Monoclinic Co3CuAu4In4 from first principles

This crystal was modelled from NiAuIn (Imma) by replacing Ni by Cu, then replacing 75% of the Cu by Co in an ordered pattern.

Structure relaxed by r2SCAN in the program VASP. Relaxed separately: PBEsol (VASP) and the machine-learned potential PET-OMat-S.

Computing times, on virtual CPUs of a shared Intel Xeon server
Method | k-points | One run
r2SCAN (VASP) | 6×6×5 | not given
PBEsol (VASP) | 6×6×5 | not given
PET-OMat-S | n/a | under 1 s on 1 CPU
PBEsol+DMFT (w2dynamics) | 6×6×6 | 24 min on 16 CPUs
One run is the wall time to compute the 12-atom cell from scratch, at fixed geometry with those k-points, plus any analysis of its bands, orbitals and charges, which differs between methods. DMFT's k-points and times are for primitive cells, which can have fewer atoms, and one run covers its bands and all the iterations of its loop.

r2SCAN tends to overstate a metal's moments. The density of states is a broadened average over interpolated bands, and can be 20% or more from the value at the Fermi level itself. The spins were started parallel, and another order may lie lower.

Monoclinic, P2/m (No. 10), with a = 5.507 Å, b = 6.809 Å, c = 6.092 Å, β = 91.5°
Co 1c (0, 0, 1/2), 1e (1/2, 1/2, 0), 1b (0, 1/2, 0)
Cu 1g (1/2, 0, 1/2)
In 4o (0.750, 0.250, 0.241)
Au 4o (0.251, 0.269, 0.273)

Property | r2SCAN | PBEsol | PET-OMat-S
Formation energy (eV/atom) | −0.005 | 0.017 | −0.009
Spin moment per atom (μB) | 0.37 | 0.13 | n/a
Volume per atom (Å³) | 19.03 | 18.07 | 19.07
Bulk modulus (GPa) | n/a | n/a | 92
Density of states within 0.4 eV of E_F (states/eV per atom) | 0.44 | 0.74 | n/a

It has no band gap in r2SCAN. Dynamical mean-field theory (PBEsol+DMFT in w2dynamics; U = 7.3 eV and J = 0.88 eV on Co d) describes the paramagnet at 600 K. Such results depend on U and J. The paramagnet is a Fermi liquid. It has a mass enhancement of 2.0 and unscreened d moments of up to 0.8 μB.

At 0 K, PET-OMat-S finds no imaginary vibration at the zone centre.